Relaxed structures: MnRuIr4

In MnRuIr4, every Mn atom was replaced by Fe or Re. Each began in the structure of MnRuIr4, and the atoms and the lattice relaxed within its symmetry.

MnRuIr4 (P2/m), spin-polarized, relaxed in r2SCAN (VASP) (doubtful):
{"group": "P2/m", "cell": {"a": 4.677, "b": 2.723, "c": 6.612, "beta": 90.4}, "sites": [["Ir", "2m", 0.3357, 0, 0.6709], ["Ir", "2n", 0.1655, 0.5, 0.3247], ["Mn", "1a", 0, 0, 0], ["Ru", "1e", 0.5, 0.5, 0]]}

FeRuIr4 (P2/m), spin-polarized, relaxed in r2SCAN (VASP) (doubtful):
{"group": "P2/m", "cell": {"a": 4.667, "b": 2.706, "c": 6.601, "beta": 90.39}, "sites": [["Fe", "1a", 0, 0, 0], ["Ir", "2m", 0.3349, 0, 0.6705], ["Ir", "2n", 0.1639, 0.5, 0.3233], ["Ru", "1e", 0.5, 0.5, 0]]}

ReRuIr4 (P2/m), relaxed in r2SCAN (VASP):
{"group": "P2/m", "cell": {"a": 4.707, "b": 2.714, "c": 6.679, "beta": 90.11}, "sites": [["Ir", "2m", 0.3316, 0, 0.3258], ["Ir", "2n", 0.167, 0.5, 0.6729], ["Re", "1a", 0, 0, 0], ["Ru", "1e", 0.5, 0.5, 0]]}
